Relaxed structures: PdAgAl2

In PdAgAl2, every Pd atom was replaced by Li, Zn or Au. Each began in the structure of PdAgAl2, and the atoms and the lattice relaxed within its symmetry.

PdAgAl2 (P4/mmm), relaxed in PBEsol:
{"group": "P4/mmm", "cell": {"a": 3.046, "c": 6.445}, "sites": [["Ag", "1b", 0, 0, 0.5], ["Al", "2h", 0.5, 0.5, 0.2328], ["Pd", "1a", 0, 0, 0]]}

LiAgAl2 (P4/mmm), unstable to distortion according to a learned potential, relaxed in PBEsol:
{"group": "P4/mmm", "cell": {"a": 3.235, "c": 5.923}, "sites": [["Ag", "1b", 0, 0, 0.5], ["Al", "2h", 0.5, 0.5, 0.2393], ["Li", "1a", 0, 0, 0]]}

ZnAgAl2 (P4/mmm), relaxed in PBEsol:
{"group": "P4/mmm", "cell": {"a": 2.819, "c": 7.988}, "sites": [["Ag", "1b", 0, 0, 0.5], ["Al", "2h", 0.5, 0.5, 0.2471], ["Zn", "1a", 0, 0, 0]]}

AuAgAl2 (P4/mmm), unstable to distortion according to a learned potential, relaxed in PBEsol:
{"group": "P4/mmm", "cell": {"a": 3.378, "c": 5.671}, "sites": [["Ag", "1b", 0, 0, 0.5], ["Al", "2h", 0.5, 0.5, 0.2471], ["Au", "1a", 0, 0, 0]]}

LiAgAl2 (P4/mmm), held on the lattice of PdAgAl2, relaxed in r2SCAN:
{"group": "P4/mmm", "cell": {"a": 3.056, "c": 6.473}, "sites": [["Ag", "1b", 0, 0, 0.5], ["Al", "2h", 0.5, 0.5, 0.2365], ["Li", "1a", 0, 0, 0]]}

LiAgAl2 (P4/mmm), held on the lattice of PdAgAl2, relaxed in PBEsol:
{"group": "P4/mmm", "cell": {"a": 3.045, "c": 6.448}, "sites": [["Ag", "1b", 0, 0, 0.5], ["Al", "2h", 0.5, 0.5, 0.2379], ["Li", "1a", 0, 0, 0]]}
